Relaxed structures: ZnTe

Biaxial strain was applied to ZnTe in the (0001) plane. Positive strain is tensile. The atoms and the rest of the lattice relaxed, so that the only stress is the imposed one.

ZnTe (P63mc), +0.8% biaxial strain in the (0001) plane, relaxed in PBE (VASP):
{"group": "P6_3mc", "cell": {"a": 4.395, "c": 7.146}, "sites": [["Te", "2b", "1/3", "2/3", 0.3779], ["Zn", "2b", "1/3", "2/3", 0.0024]]}

ZnTe (P63mc), +1.6% biaxial strain in the (0001) plane, relaxed in PBE (VASP):
{"group": "P6_3mc", "cell": {"a": 4.43, "c": 7.118}, "sites": [["Te", "2b", "1/3", "2/3", 0.3788], ["Zn", "2b", "1/3", "2/3", 0.0015]]}

ZnTe (P63mc), +2.4% biaxial strain in the (0001) plane, relaxed in PBE (VASP):
{"group": "P6_3mc", "cell": {"a": 4.465, "c": 7.091}, "sites": [["Te", "2b", "1/3", "2/3", 0.3796], ["Zn", "2b", "1/3", "2/3", 0.0007]]}

ZnTe (P63mc), +2.4% biaxial strain in the (0001) plane, other dimensions held, relaxed in PBE (VASP):
{"group": "P6_3mc", "cell": {"a": 4.465, "c": 7.174}, "sites": [["Te", "2b", "1/3", "2/3", 0.3787], ["Zn", "2b", "1/3", "2/3", 0.0016]]}
